Crystal record: Mo3O (P-31c)

The starting structure is that of Ti3O (P-31c), with Ti replaced by Mo.

Method
Structure relaxed by PBEsol in the program VASP.

Computing times, on virtual CPUs of a shared server
Method | k-points | One run
PBEsol (VASP) | 7×7×3 | 3.2 min on 2 CPUs
MS2 (VASP) | 7×7×3 | 2.5 min on 12 CPUs
One run is the wall time to compute the 16-atom cell from scratch, at fixed geometry with those k-points, plus any analysis of its bands, orbitals and charges, which differs between methods.

A machine-learned potential finds that this structure, once disturbed, distorts and gains at least 48 meV per atom. The density of states is a broadened average over interpolated bands, and can be 20% or more from the value at the Fermi level itself.

Structure
data_Mo3O
_symmetry_space_group_name_H-M 'P-31c'
_symmetry_Int_Tables_number 163
_cell_length_a 4.981
_cell_length_b 4.981
_cell_length_c 9.74
_cell_angle_alpha 90
_cell_angle_beta 90
_cell_angle_gamma 120
loop_
_atom_site_label
_atom_site_fract_x
_atom_site_fract_y
_atom_site_fract_z
O1 0.6667 0.3333 0.25
O2 0 0 0.25
Mo1 0.0233 0.3641 0.1155

Properties
Formation energy (eV/atom): PBEsol gives −0.327
Volume per atom (Å³): PBEsol gives 13.08
Density of states within 0.4 eV of E_F (states/eV per atom): PBEsol gives 0.80

It has no band gap in PBEsol, and the states at the Fermi level are mainly Mo d. The machine-learned potential SevenNet-l3i5 has no result, as it relaxes the crystal to another structure.